Relaxed structures: Ba2ZrVS6

Biaxial strain was applied to Ba2ZrVS6 in the (11-20) plane. Positive strain is tensile. The atoms and the rest of the lattice relaxed, so that the only stress is the imposed one.

Ba2ZrVS6 (P-3m1), -1.5% biaxial strain in the (11-20) plane, spin-polarized, relaxed in PBE (VASP):
{"group": "C2/m", "cell": {"a": 11.714, "b": 6.933, "c": 5.824, "beta": 90.0}, "sites": [["Ba", "4i", 0.1658, 0.5, 0.2343], ["S", "4i", 0.1691, 0, 0.2304], ["S", "8j", 0.085, 0.2498, 0.7685], ["V", "2a", 0, 0, 0], ["Zr", "2c", 0, 0, 0.5]]}

Ba2ZrVS6 (P-3m1), -0.75% biaxial strain in the (11-20) plane, spin-polarized, relaxed in PBE (VASP):
{"group": "C2/m", "cell": {"a": 11.803, "b": 6.898, "c": 5.868, "beta": 90.0}, "sites": [["Ba", "4i", 0.1663, 0.5, 0.2303], ["S", "4i", 0.168, 0, 0.2308], ["S", "8j", 0.0842, 0.2501, 0.7686], ["V", "2a", 0, 0, 0], ["Zr", "2c", 0, 0, 0.5]]}

Ba2ZrVS6 (P-3m1), +0.75% biaxial strain in the (11-20) plane, spin-polarized, relaxed in PBE (VASP):
{"group": "C2/m", "cell": {"a": 11.981, "b": 6.836, "c": 5.957, "beta": 90.0}, "sites": [["Ba", "4i", 0.1669, 0.5, 0.2215], ["S", "4i", 0.1657, 0, 0.2316], ["S", "8j", 0.0827, 0.2504, 0.7689], ["V", "2a", 0, 0, 0], ["Zr", "2c", 0, 0, 0.5]]}

Ba2ZrVS6 (P-3m1), +1.5% biaxial strain in the (11-20) plane, spin-polarized, relaxed in PBE (VASP):
{"group": "C2/m", "cell": {"a": 12.07, "b": 6.809, "c": 6.001, "beta": 90.0}, "sites": [["Ba", "4i", 0.1669, 0.5, 0.2166], ["S", "4i", 0.1646, 0, 0.232], ["S", "8j", 0.0819, 0.2505, 0.769], ["V", "2a", 0, 0, 0], ["Zr", "2c", 0, 0, 0.5]]}

Ba2ZrVS6 (P-3m1), +1.5% biaxial strain in the (11-20) plane, other dimensions held, spin-polarized, relaxed in PBE (VASP):
{"group": "C2/m", "cell": {"a": 12.07, "b": 6.866, "c": 6.001, "beta": 90.0}, "sites": [["Ba", "4i", 0.1668, 0.5, 0.2148], ["S", "4i", 0.1644, 0, 0.2317], ["S", "8j", 0.082, 0.249, 0.769], ["V", "2a", 0, 0, 0], ["Zr", "2c", 0, 0, 0.5]]}
